Relaxed structures: Cu2CdSiSe4

In Cu2CdSiSe4, one Cd atom in 4 was replaced by Ag or Tl. All runs used one cell of 32 atoms, in which the atoms and the lattice relaxed.

Ag substituting for Cd in Cu2CdSiSe4 (I-4), 1 in 4, relaxed in PBEsol (VASP):
{"group": "I-4", "cell": {"a": 7.886, "c": 22.577}, "sites": [["Ag", "2a", 0, 0, 0], ["Cd", "2b", 0, 0, 0.5], ["Cd", "2c", 0, 0.5, 0.25], ["Cd", "2d", 0, 0.5, 0.75], ["Cu", "4e", 0, 0, 0.2495], ["Cu", "4f", 0, 0.5, 0.0018], ["Cu", "8g", 0.2472, 0.7494, 0.1247], ["Se", "8g", 0.0064, 0.2638, 0.0664], ["Se", "8g", 0.0065, 0.7694, 0.3173], ["Se", "8g", 0.0072, 0.2695, 0.5673], ["Se", "8g", 0.008, 0.7686, 0.8179], ["Si", "8g", 0.2475, 0.2515, 0.1241]]}

Tl substituting for Cd in Cu2CdSiSe4 (I-4), 1 in 4, relaxed in PBEsol (VASP):
{"group": "I-4", "cell": {"a": 7.953, "c": 22.718}, "sites": [["Cd", "2b", 0, 0, 0.5], ["Cd", "2c", 0, 0.5, 0.25], ["Cd", "2d", 0, 0.5, 0.75], ["Cu", "4e", 0, 0, 0.2466], ["Cu", "4f", 0, 0.5, 0.502], ["Cu", "8g", 0.2482, 0.7512, 0.6262], ["Se", "8g", 0.0052, 0.7731, 0.3146], ["Se", "8g", 0.0083, 0.2664, 0.5681], ["Se", "8g", 0.0085, 0.2856, 0.0722], ["Se", "8g", 0.0099, 0.7662, 0.8184], ["Si", "8g", 0.2438, 0.752, 0.3732], ["Tl", "2a", 0, 0, 0]]}
